Relaxed structures: V2Pt2Se7Te

In V2Pt2Se7Te, the spins of the V atoms were started parallel, alternating in sign from one plane of V to the next, or absent. Indices refer to the conventional cell of the ordered crystal (P3m1). The atoms, the lattice and the sizes of the moments relaxed in each state.

V2Pt2Se7Te (P3m1), spins ferromagnetic, unstable to distortion according to a learned potential, relaxed in rVV10:
{"group": "P3m1", "cell": {"a": 3.712, "c": 22.735}, "sites": [["Pt", "1b", "1/3", "2/3", 0.75], ["Pt", "1b", "1/3", "2/3", 0.9891], ["Se", "1a", 0, 0, 0.445], ["Se", "1a", 0, 0, 0.6895], ["Se", "1a", 0, 0, 0.9286], ["Se", "1c", "2/3", "1/3", 0.0497], ["Se", "1c", "2/3", "1/3", 0.3184], ["Se", "1c", "2/3", "1/3", 0.5714], ["Se", "1c", "2/3", "1/3", 0.8105], ["Te", "1a", 0, 0, 0.1809], ["V", "1b", "1/3", "2/3", 0.2589], ["V", "1b", "1/3", "2/3", 0.508]]}

V2Pt2Se7Te (started in P3m1), spins alternating (10-10) planes, relaxed in r2SCAN+D3(BJ):
{"group": "Cm", "cell": {"a": 6.312, "b": 3.61, "c": 22.976, "beta": 90.09}, "sites": [["Pt", "2a", 0.3308, 0, 0.9885], ["Pt", "2a", 0.3363, 0, 0.7471], ["Se", "2a", 0.0037, 0, 0.6884], ["Se", "2a", 0.1635, 0.5, 0.0475], ["Se", "2a", 0.168, 0.5, 0.3211], ["Se", "2a", 0.1689, 0.5, 0.806], ["Se", "2a", 0.1737, 0.5, 0.5709], ["Se", "2a", 0.4973, 0.5, 0.446], ["Se", "2a", 0.4983, 0.5, 0.9297], ["Te", "2a", 0.4932, 0.5, 0.1843], ["V", "2a", 0.3294, 0, 0.2619], ["V", "2a", 0.3369, 0, 0.5085]]}

V2Pt2Se7Te (started in P3m1), spins alternating (10-10) planes, relaxed in rVV10:
{"group": "Cm", "cell": {"a": 6.448, "b": 3.684, "c": 22.823, "beta": 90.01}, "sites": [["Pt", "2a", 0.3311, 0, 0.9893], ["Pt", "2a", 0.3371, 0, 0.7497], ["Se", "2a", 0.0048, 0, 0.6891], ["Se", "2a", 0.1634, 0.5, 0.0499], ["Se", "2a", 0.1658, 0.5, 0.3192], ["Se", "2a", 0.1692, 0.5, 0.8101], ["Se", "2a", 0.1715, 0.5, 0.5714], ["Se", "2a", 0.4977, 0.5, 0.4445], ["Se", "2a", 0.4989, 0.5, 0.9288], ["Te", "2a", 0.4935, 0.5, 0.1812], ["V", "2a", 0.3278, 0, 0.2591], ["V", "2a", 0.3393, 0, 0.508]]}

V2Pt2Se7Te (P3m1), no spin, relaxed in r2SCAN+D3(BJ):
{"group": "P3m1", "cell": {"a": 3.576, "c": 23.675}, "sites": [["Pt", "1b", "1/3", "2/3", 0.7469], ["Pt", "1b", "1/3", "2/3", 0.9898], ["Se", "1a", 0, 0, 0.4442], ["Se", "1a", 0, 0, 0.6886], ["Se", "1a", 0, 0, 0.9314], ["Se", "1c", "2/3", "1/3", 0.0483], ["Se", "1c", "2/3", "1/3", 0.3215], ["Se", "1c", "2/3", "1/3", 0.567], ["Se", "1c", "2/3", "1/3", 0.8053], ["Te", "1a", 0, 0, 0.1885], ["V", "1b", "1/3", "2/3", 0.2629], ["V", "1b", "1/3", "2/3", 0.5058]]}

V2Pt2Se7Te (P3m1), no spin, relaxed in rVV10:
{"group": "P3m1", "cell": {"a": 3.66, "c": 23.362}, "sites": [["Pt", "1b", "1/3", "2/3", 0.7488], ["Pt", "1b", "1/3", "2/3", 0.9891], ["Se", "1a", 0, 0, 0.4439], ["Se", "1a", 0, 0, 0.6886], ["Se", "1a", 0, 0, 0.929], ["Se", "1c", "2/3", "1/3", 0.0494], ["Se", "1c", "2/3", "1/3", 0.3206], ["Se", "1c", "2/3", "1/3", 0.5696], ["Se", "1c", "2/3", "1/3", 0.809], ["Te", "1a", 0, 0, 0.1844], ["V", "1b", "1/3", "2/3", 0.2608], ["V", "1b", "1/3", "2/3", 0.5069]]}
